Trigonal AgNi2IO6 from first principles

The starting structure is a calculated one from the Alexandria database (agm004949866).

How was it computed?
We optimised the atoms and lattice with plane-wave HSE06, keeping the symmetry. For comparison we relaxed it with r2SCAN and the machine-learned potential PET-OMat-S.

Computing times, on virtual CPUs of a shared Intel Xeon server
Method | k-points | One run
HSE06 | 6×6×6 | 10 min on 6 CPUs
r2SCAN | 6×6×6 | 2.7 min on 2 CPUs
r2SCAN (second run) | 6×6×6 | 2.5 min on 1 CPU
HISS | 3×3×3 | 4.8 min on 1 CPU
PET-OMat-S | n/a | 1.1 s on 1 CPU
PBEsol+DMFT (w2dynamics) | 8×8×8 | not given
One run is the wall time to compute the 10-atom cell from scratch, at fixed geometry with those k-points, plus any analysis of its bands, orbitals and charges, which differs between methods. Semilocal runs correct the energies, forces and stresses of HISS for a coarse k-mesh, and a single run's time leaves them out. DMFT's k-points and times are for primitive cells, which can have fewer atoms, and one run covers its bands and all the iterations of its loop.

Spin-orbit coupling is left out of the properties listed below, though the crystal holds I. The formation energy's elemental references include the I2 molecule. Bulk AgNi2IO6 was computed with parallel spins. At its relaxed geometry under PBEsol, the lower of two antiparallel starts ends about 135 meV per magnetic atom lower, so the moment, gap and stability given are not the ground state's.

Where are the atoms?
The crystal is trigonal (R3). Its primitive cell in fractional coordinates:
a, b, c = 5.72, 5.72, 5.72 Å; α, β, γ = 54.75°, 54.75°, 54.75°
O 0.2354 0.5371 0.8501
O 0.5371 0.8501 0.2354
O 0.8501 0.2354 0.5371
O 0.4446 0.0922 0.6401
O 0.0922 0.6401 0.4446
O 0.6401 0.4446 0.0922
Ni 0.7942 0.7942 0.7942
Ni 0.277 0.277 0.277
Ag 0.0026 0.0026 0.0026
I 0.4743 0.4743 0.4743

What does the calculation predict?
Band gap (eV): HSE06 gives 2.12, r2SCAN gives 0.64
Formation energy (eV/atom): HSE06 gives −0.681, r2SCAN gives −0.630
Spin moment per atom (μB): HSE06 gives 0.40, r2SCAN gives 0.40
Volume per atom (Å³): HSE06 gives 11.62, r2SCAN gives 11.52, PET-OMat-S gives 11.96

The hybrid HISS in a DFT program disagrees on the band gap, giving 3.29 eV. PBEsol in a DFT program disagrees on the formation energy, giving −0.418 eV/atom. Dynamical mean-field theory (PBEsol+DMFT in w2dynamics; U = 8.9 eV and J = 0.93 eV on Ni d; a static U of 3 eV on I p and 8 eV on O p) describes the paramagnet at 600 K. Such results depend on U and J, and a gap is typically 0.6 eV off. The paramagnet is an insulator, whose states are 1% Ni d just below the gap and 2% just above. It has a gap of about 1.1 eV and unscreened d moments of up to 1.9 μB.

What is known of its stability?
At 0 K, PBEsol in a DFT program finds no imaginary vibration at the zone centre.